Crystal record: Co4NiSi10 (Immm)

The starting structure is that of CoSi2 (Fm-3m), with 1/5 of the Co replaced by Ni in one ordered arrangement.

Method
PBEsol: plane-wave DFT (VASP), gave the structure
PET-OMat-S: machine-learned potential, relaxed for itself

Computing times, on virtual CPUs of a shared server
Method | k-points | One run
PBEsol (VASP) | 8×8×8 | 4.1 min on 6 CPUs
LAK (VASP) | 8×8×8 | 6.9 min on 16 CPUs
PET-OMat-S | n/a | under 1 s on 1 CPU
One run is the wall time to compute the 15-atom cell from scratch, at fixed geometry with those k-points, plus any analysis of its bands, orbitals and charges, which differs between methods.

The density of states is a broadened average over interpolated bands, and can be 20% or more from the value at the Fermi level itself. The properties listed below are for a state with no moment on Co or Ni. The k-mesh alone can make changes of about 3% in the density of states, so its trend here is hardly resolved.

Structure
data_Co4NiSi10
_symmetry_space_group_name_H-M 'Immm'
_symmetry_Int_Tables_number 71
_cell_length_a 3.761
_cell_length_b 5.319
_cell_length_c 18.821
_cell_angle_alpha 90
_cell_angle_beta 90
_cell_angle_gamma 90
loop_
_atom_site_label
_atom_site_fract_x
_atom_site_fract_y
_atom_site_fract_z
Si1 0 0.2492 0.2004
Si2 0 0.2524 0.3984
Si3 0 0.2471 0
Co1 0 0 0.3004
Co2 0 0 0.0994
Ni1 0 0 0.5

Properties
Formation energy (eV/atom): PBEsol gives −0.579, PET-OMat-S gives −0.444
Volume per atom (Å³): PBEsol gives 12.55, PET-OMat-S gives 12.84
Bulk modulus (GPa): PET-OMat-S gives 164
Density of states within 0.4 eV of E_F (states/eV per atom): PBEsol gives 0.28

It has no band gap in PBEsol, and the states at the Fermi level are mainly Co d and Si p. The tight-binding model GFN1-xTB disagrees on the volume per atom, giving 13.84 Å³.

Stability
At 0 K, PET-OMat-S finds no imaginary vibration in a supercell of 60 atoms.